Relaxed structures: InN

One point defect at a time was put into InN: N vacancy; In vacancy; O interstitial. The perfect cell has 32 atoms. Its lattice was held, and the atoms relaxed.

A neutral O interstitial in InN (F-43m), 32-atom cell, relaxed in PBEsol (VASP):
33
Lattice="-4.989 -4.989 4.989 -4.989 4.989 4.989 -4.989 -4.989 -4.989" pbc="T T T"
N -3.791 -3.724 -3.702
N -6.243 -3.727 -1.257
N -3.735 -1.28 -1.21
In -9.97 -9.944 -0.003
In -5.013 -4.926 0.049
In -7.455 -2.428 -0.031
In -7.566 -7.438 0.08
N -8.424 -4.074 0.919
N -6.238 -1.204 1.246
N -1.281 -1.182 1.224
O -9.332 -3.918 2.096
In -10.002 -7.451 2.511
In -12.44 -4.949 2.497
In -5.009 -2.5 2.455
In -7.494 0.037 2.487
In -2.536 0.052 2.489
In -4.95 2.486 2.507
In -7.393 -5.091 2.567
In -10.244 -2.22 2.761
N -6.243 -3.719 3.737
N -3.734 -1.297 3.665
N -6.23 1.263 3.741
N -8.726 -1.153 3.789
N -11.343 -3.704 3.861
In -5.025 -0.091 4.881
In -9.977 -4.952 4.951
In -7.507 -2.479 4.97
In -7.474 2.479 5.013
N -8.736 -3.725 6.211
N -11.169 -1.293 6.241
N -6.253 -1.241 6.22
N -8.72 1.256 6.251
N -8.73 -1.207 8.722
